Relaxed structures: MgCd3Hg2Te6

In MgCd3Hg2Te6, one Hg atom in 6 (site 2 of 2) was replaced by Al or In. All runs used one cell of 36 atoms, in which the atoms and the lattice relaxed.

MgCd3Hg2Te6 (C2), relaxed in r2SCAN (our DFT code):
{"group": "C2", "cell": {"a": 6.537, "b": 19.66, "c": 6.55, "beta": 90.03}, "sites": [["Cd", "2a", 0, 0.334, 0], ["Cd", "2a", 0, 0.6662, 0], ["Cd", "2b", 0, 0.1663, 0.5], ["Hg", "2a", 0, 0.9998, 0], ["Hg", "2b", 0, 0.8333, 0.5], ["Mg", "2b", 0, 0.5002, 0.5], ["Te", "4c", 0.2463, 0.4177, 0.747], ["Te", "4c", 0.2467, 0.5826, 0.2533], ["Te", "4c", 0.249, 0.2498, 0.2488]]}

Al substituting for Hg (site 2 of 2) in MgCd3Hg2Te6 (C2), 1 in 6, relaxed in r2SCAN (our DFT code):
36
Lattice="-6.5384 0 6.5723 3.2453 -9.8391 6.5484 3.2453 9.8391 6.5484" pbc="T T T"
Cd -0.034 3.261 3.307
Hg 0.096 -3.286 3.388
Te -1.659 -1.618 4.903
Te 1.649 1.614 4.87
Te 1.698 -4.958 5.022
Cd 3.177 3.302 6.548
Hg -0.016 0.017 6.556
Cd -3.209 3.302 6.564
Cd -0.016 6.517 6.556
Te -1.73 -4.958 8.091
Te 1.551 -8.245 8.238
Te -4.905 -1.645 8.227
Te 1.627 -1.618 8.21
Te -1.68 1.614 8.243
Te 1.63 4.953 8.234
Hg -0.128 -3.286 9.725
Cd -3.285 -6.536 9.842
Mg -3.285 -0.047 9.842
Mg 3.271 -0.037 9.801
Cd 0.002 3.261 9.805
Al -3.285 6.543 9.842
Mg -0.058 9.802 9.86
Te -1.589 -8.154 11.432
Te 1.584 -4.886 11.428
Te 4.953 -1.748 11.352
Te 1.662 1.594 11.423
Te -1.758 4.986 11.379
Te -1.665 -1.645 11.458
Hg -3.229 -9.754 13.125
Hg -0.096 0.085 13.108
Cd 3.229 3.243 13.105
Cd -0.068 6.623 13.074
Cd -3.257 -3.216 13.159
Te -1.736 1.685 14.801
Te -1.567 -4.853 14.854
Te 1.506 -1.748 14.858

Al substituting for Hg (site 2 of 2) in MgCd3Hg2Te6 (C2), 1 in 6, relaxed in PBEsol (our DFT code):
36
Lattice="-6.4981 0 6.5165 3.2104 -9.7393 6.4779 3.2104 9.7393 6.4779" pbc="T T T"
Hg 0.044 -3.256 3.313
Cd -0.029 3.229 3.261
Te 1.626 1.609 4.828
Te 1.654 -4.893 4.937
Te -1.644 -1.608 4.859
Hg -0.026 0.031 6.491
Cd -3.213 3.276 6.511
Cd 3.161 3.276 6.47
Cd -0.026 6.467 6.491
Te -1.706 -4.893 8.044
Te 1.554 -8.155 8.126
Te -4.881 -1.637 8.145
Te 1.592 -1.608 8.123
Te 1.591 4.88 8.138
Te -1.678 1.609 8.153
Cd -3.275 -6.467 9.749
Hg -0.096 -3.255 9.668
Mg -3.275 -0.033 9.749
Mg 3.224 -0.018 9.705
Cd -0.023 3.229 9.721
Al -3.275 6.484 9.749
Mg -0.065 9.722 9.755
Te -1.617 -8.075 11.343
Te 1.568 -4.859 11.322
Te 4.889 -1.723 11.257
Te 1.605 1.584 11.334
Te -1.742 4.925 11.278
Te -1.668 -1.637 11.353
Cd -0.075 6.546 12.945
Hg -3.238 -9.695 12.985
Cd -3.264 -3.193 13.031
Hg -0.101 0.044 12.991
Cd 3.185 3.228 12.969
Te -1.722 1.664 14.633
Te -1.597 -4.814 14.698
Te 1.48 -1.723 14.681

Al substituting for Hg (site 2 of 2) in MgCd3Hg2Te6 (C2), 1 in 6, relaxed in HSE06 (VASP):
36
Lattice="-6.5547 0 6.5661 3.2569 -9.821 6.5457 3.2569 9.821 6.5457" pbc="T T T"
Cd -0.027 3.251 3.297
Hg 0.061 -3.276 3.356
Te -1.66 -1.609 4.895
Te 1.652 1.609 4.872
Te 1.683 -4.931 4.992
Cd -3.31 -3.213 6.526
Cd 3.202 3.289 6.54
Hg -6.5 0.044 6.57
Hg -0.014 0.016 6.552
Cd -3.229 3.289 6.565
Cd -0.014 6.507 6.552
Te -1.71 -4.931 8.113
Te 1.573 -8.236 8.216
Te -4.911 -1.637 8.227
Te 1.633 -1.609 8.21
Te -1.679 1.609 8.233
Te 1.633 4.931 8.223
Hg -0.088 -3.276 9.749
Cd -3.291 -6.526 9.835
Mg -3.291 -0.031 9.835
Mg 3.279 -0.02 9.794
Cd -0.001 3.251 9.808
Al -3.291 6.542 9.835
Mg -0.05 9.801 9.857
Te 4.967 -1.734 11.346
Te -1.611 -8.155 11.444
Te 1.596 -4.89 11.428
Te -1.671 -1.637 11.444
Te 1.657 1.585 11.435
Te -1.758 4.989 11.37
Cd -3.272 -3.213 13.145
Hg -0.082 0.044 13.101
Cd 3.243 3.246 13.098
Te -1.567 -4.832 14.846
Te -1.714 1.666 14.773
Te 1.519 -1.734 14.85

In substituting for Hg (site 2 of 2) in MgCd3Hg2Te6 (C2), 1 in 6, relaxed in r2SCAN (our DFT code):
36
Lattice="-6.5704 0 6.5853 3.2662 -9.8563 6.5662 3.2662 9.8563 6.5662" pbc="T T T"
Hg 0.003 -3.288 3.309
Mg -3.269 0.001 3.293
Cd -0.019 3.27 3.313
Te -1.675 -1.63 4.909
Te 1.658 1.619 4.895
Te 1.644 -4.941 4.95
Cd -3.284 -3.256 6.58
Cd 3.259 -3.256 6.565
Hg -0.013 0.001 6.573
Hg -6.511 0.051 6.633
Cd -3.267 3.251 6.562
Cd 3.241 3.251 6.583
Cd -0.013 6.544 6.573
Te 1.597 -8.22 8.247
Te -1.67 -4.941 8.195
Te 1.649 -1.63 8.236
Te 1.626 4.923 8.207
Te -4.902 -1.644 8.258
Te -1.684 1.619 8.251
Hg -0.028 -3.288 9.836
Cd -0.006 3.27 9.832
Cd -3.298 -6.561 9.865
Mg -3.298 -0.007 9.865
Mg 3.243 0.001 9.852
Te -1.627 -8.223 11.457
Te 1.615 -4.933 11.504
Te -1.694 -1.644 11.472
Te 4.857 -1.608 11.517
Te 1.644 1.636 11.464
Te -1.661 4.904 11.516
Hg -0.084 0.051 13.098
Cd 3.253 3.274 13.139
Te -1.669 -4.952 14.78
Te 1.65 -1.608 14.76
Te -1.703 1.633 14.839
In -0.032 -3.239 16.431

In substituting for Hg (site 2 of 2) in MgCd3Hg2Te6 (C2), 1 in 6, relaxed in PBEsol (our DFT code):
36
Lattice="-6.5109 0 6.5241 3.2359 -9.7681 6.5047 3.2359 9.7681 6.5047" pbc="T T T"
Hg 0.003 -3.258 3.276
Mg -3.235 0.007 3.265
Cd -0.019 3.243 3.28
Te 1.627 -4.895 4.899
Te -1.65 -1.623 4.872
Te 1.632 1.614 4.859
Cd -3.254 -3.233 6.52
Cd 3.228 -3.233 6.503
Hg -0.013 0.001 6.511
Cd -3.238 3.229 6.502
Cd 3.212 3.229 6.52
Cd -0.013 6.469 6.511
Hg -6.458 0.039 6.561
Te -1.653 -4.895 8.124
Te 1.614 4.878 8.137
Te 1.595 -8.139 8.155
Te -4.865 -1.635 8.173
Te 1.624 -1.623 8.15
Te -1.658 1.614 8.163
Hg -0.029 -3.258 9.746
Cd -0.007 3.243 9.743
Cd -3.268 -6.5 9.773
Mg -3.268 -0.001 9.773
Mg 3.209 0.007 9.757
Te -1.624 -8.142 11.362
Te 1.596 -4.89 11.39
Te -1.672 -1.635 11.373
Te 4.811 -1.596 11.423
Te 1.615 1.629 11.372
Te -1.64 4.856 11.412
Hg -0.079 0.039 12.985
Cd 3.223 3.251 13.016
Te -1.661 -4.912 14.639
Te 1.635 -1.596 14.608
Te -1.677 1.627 14.689
In -0.033 -3.212 16.278

In substituting for Hg (site 2 of 2) in MgCd3Hg2Te6 (C2), 1 in 6, relaxed in HSE06 (VASP):
36
Lattice="-6.5783 0 6.5801 3.2752 -9.845 6.5663 3.2752 9.845 6.5663" pbc="T T T"
Hg 0.006 -3.281 3.306
Mg -3.274 0.003 3.298
Cd -0.021 3.26 3.309
Te 1.645 -4.931 4.943
Te -1.668 -1.623 4.906
Te 1.659 1.614 4.899
Cd -3.281 -3.246 6.582
Cd 3.263 -3.246 6.56
Hg -6.527 0.041 6.622
Hg -0.009 0 6.571
Cd -3.267 3.25 6.557
Cd 3.248 3.25 6.584
Cd -0.009 6.543 6.571
Te 1.604 -8.221 8.238
Te -1.664 -4.931 8.199
Te 1.649 -1.623 8.236
Te -1.678 1.614 8.243
Te 1.634 4.924 8.212
Te -4.912 -1.634 8.254
Hg -0.024 -3.281 9.836
Mg 3.256 0.003 9.844
Cd 0.003 3.26 9.832
Cd -3.298 -6.559 9.861
Mg -3.298 -0.004 9.861
Te -1.63 -8.22 11.464
Te 1.623 -4.921 11.496
Te -1.685 -1.634 11.468
Te 4.885 -1.607 11.502
Te 1.652 1.624 11.47
Te -1.656 4.905 11.512
Hg -0.07 0.041 13.1
Cd 3.266 3.271 13.137
Te -1.666 -4.94 14.777
Te 1.647 -1.607 14.773
Te -1.692 1.625 14.824
In -0.023 -3.252 16.427
